Computed properties of Ag2AlGaGeO6 (C2)

Ag2AlGaGeO6 was derived from Ag2In2GeO6 (C2/m) by replacing 50% of the In by Ga in an ordered pattern, then replacing In by Al.

The geometry is from r2SCAN (VASP, 520 eV cutoff) under symmetry constraints. Single-point runs followed with the hybrid HSE06 (VASP). Values from PBEsol (VASP) follow a separate relaxation.

Computing times, on virtual CPUs of a shared Intel Xeon server
Method | k-points | One run
r2SCAN (VASP) | 5×5×4 | 4.3 min on 1 CPU
PBEsol (VASP) | 5×5×4 | 2.2 min on 1 CPU
HSE06 (VASP) | 3×3×2 | 3.9 min on 6 CPUs
One run is the wall time to compute the 11-atom cell from scratch, at fixed geometry with those k-points, plus any analysis of its bands, orbitals and charges, which differs between methods.

Optical values are for the mean permittivity over polarisations, from direct transitions, broadened by 0.1 eV or more, and lack excitons, local fields and phonons. They have a k-mesh of their own (8×8×6), which can leave them a few per cent off. For HSE06 they come from the transitions of r2SCAN, all moved by the difference between the direct gaps, which can jump by a few tenths of an eV where that gap changes its k-point or its bands. The onset of absorption is not the band gap. In tests on known crystals, it was typically 23% too low in PBEsol and 8% too low in r2SCAN, but 9% too high with the hybrid HSE06. In tests on transparent crystals, the index at 589 nm was typically 11% too high in PBEsol and 6% too high in r2SCAN, and 3 or 4% off with the hybrid HSE06.

The crystal is monoclinic (C2). Its primitive cell in extended XYZ format, in Å:
11
Lattice="2.505 -4.3556 -0.1029 2.505 4.3556 -0.1029 -1.1345 0 6.2455" pbc="T T T"
O 1.077 0.051 4.009
O 2.799 0.051 2.03
O 2.747 -2.931 1.991
O 1.213 2.889 4.041
O 1.129 -2.931 4.049
O 2.663 2.889 1.999
Ge 1.938 -4.351 3.02
Ag 2.505 -2.921 -0.103
Ag 2.505 2.886 -0.103
Ga 1.938 -1.408 3.02
Al 1.938 1.419 3.02

At 0 K, the machine-learned potential MACE-MPA-0 finds no imaginary vibration in a supercell of 44 atoms.

Property | Method and value
Band gap (eV) | r2SCAN gives 1.68, HSE06 gives 2.74, PBEsol gives 1.24
Formation energy (eV/atom) | r2SCAN gives −1.791, PBEsol gives −1.659
Volume per atom (Å³) | r2SCAN gives 12.30, PBEsol gives 12.28
Onset of strong absorption (10 per μm), in eV | r2SCAN gives 4.33, HSE06 gives 5.31, PBEsol gives 3.94
Reflectance at 589 nm (%) | r2SCAN gives 12.0, HSE06 gives 10.2, PBEsol gives 14.4
Refractive index at 589 nm | r2SCAN gives 2.06, HSE06 gives 1.94, PBEsol gives 2.22

In r2SCAN the gap is indirect; the valence edge is mainly Ag d and O p.